Computed properties of Bi3SbSTe5 (R3m)

The starting structure is that of Bi2Te3 (R-3m), with 1/6 of the Te replaced by S and 1/4 of the Bi replaced by Sb in one ordered arrangement.

VASP relaxed the cell in r2SCAN+D3(BJ), with PBE PAW potentials (S, Sb, Te, Bi_d), a 450 eV cutoff, Gaussian smearing of 0.1 eV. That geometry also served for the hybrid HSE06+D3(BJ) (VASP). A copy was also relaxed with rev-vdW-DF2 (VASP).

Computing times, on virtual CPUs of a shared Intel Xeon server
Method | k-points | One run
r2SCAN+D3(BJ) (VASP) | 6×6×6 | 2.1 min on 8 CPUs
rev-vdW-DF2 (VASP) | 6×6×6 | 2.5 min on 8 CPUs
r2SCAN+D4 (VASP) | 6×6×6 | 36 min on 1 CPU
MGGAC (VASP) | 6×6×6 | 3 min on 4 CPUs
HSE06+D3(BJ) (VASP) | 4×4×4 | 32 min on 16 CPUs
One run is the wall time to compute the 10-atom cell from scratch, at fixed geometry with those k-points, plus any analysis of its bands, orbitals and charges, which differs between methods.

Spin-orbit coupling is left out of the properties listed below, though the crystal holds Bi, Sb and Te. The formation energy's elemental references include the S8 molecule.

The crystal is trigonal (R3m). Its primitive cell in extended XYZ format, in Å:
10
Lattice="2.1512 3.726 0 -2.1512 3.726 0 0 -2.484 20.4163" pbc="T T T"
S 0 2.484 3.554
Sb 0 0 12.117
Te 0 2.484 16.776
Te 0 0 0.229
Te 0 4.968 13.808
Te 0 0 6.318
Te 0 2.484 10.177
Bi 0 4.968 2.291
Bi 0 4.968 8.065
Bi 0 0 18.538

Sb has 6 Te at 3.00 to 3.15 Å.

At 0 K, the machine-learned potential PET-OMat-S+D3(BJ) finds no imaginary vibration in a supercell of 40 atoms.

Property | r2SCAN+D3(BJ) | HSE06+D3(BJ) | rev-vdW-DF2
Band gap (eV) | 0.64 | 0.80 | 0.33
Formation energy (eV/atom) | −0.248 | n/a | −0.225
Volume per atom (Å³) | 32.73 | n/a | 32.58
Harmonic-mean electron mass (m_e) | 0.204 | n/a | 0.125
Harmonic-mean hole mass (m_e) | 0.84 | n/a | 0.20

In r2SCAN+D3(BJ) the gap is direct.